Computed properties of TaNbSbN (Imm2)

This crystal was built from TaNbAsP (Imm2; itself made from NbP by substitution) by replacing As by Sb, then replacing P by N.

How was it computed?
Quantum ESPRESSO relaxed the cell in PBE, with GBRV 1.5 ultrasoft PBE pseudopotentials, cutoffs of 50 Ry for the orbitals and 400 Ry for the density, and Gaussian smearing of 0.1 eV. A copy was also relaxed with the machine-learned potential PET-OMat-S.

Computing times, on virtual CPUs of a shared server
Method | k-points | One run
PBE (Quantum ESPRESSO) | 10×10×10 | 1.9 min on 4 CPUs
r2SCAN (VASP) | 10×10×10 | not given
PET-OMat-S | n/a | under 1 s on 1 CPU
One run is the wall time to compute the 4-atom cell from scratch, at fixed geometry with those k-points, plus any analysis of its bands, orbitals and charges, which differs between methods.

The cell's proportions changed by 36% as it relaxed. The density of states is a broadened average over interpolated bands, and can be 20% or more from the value at the Fermi level itself. The Fermi velocity is from interpolated bands, which at times puts it 10 to 20% too low.

Where are the atoms?
Orthorhombic, Imm2 (No. 44), with a = 2.910 Å, b = 3.223 Å, c = 13.793 Å
N 2a (0, 0, 0.9209)
Sb 2b (1/2, 0, 0.1515)
Nb 2b (0, 1/2, 0.2962)
Ta 2a (0, 0, 0.4662)

What does the calculation predict?
Property | PBE | PET-OMat-S
Formation energy (eV/atom) | −0.235 | −0.281
Volume per atom (Å³) | 16.17 | 16.25
Bulk modulus (GPa) | n/a | 162
Density of states at E_F (states/eV per atom) | 0.48 | n/a
Mean Fermi velocity (10⁵ m/s) | 2.7 | n/a

It has no band gap in PBE, and the states at the Fermi level are mainly Ta d and Nb d. Local-orbital LDA in the program SIESTA disagrees on the formation energy, giving −0.541 eV/atom.

What is known of its stability?
At 0 K, PET-OMat-S finds no imaginary vibration in a supercell of 64 atoms.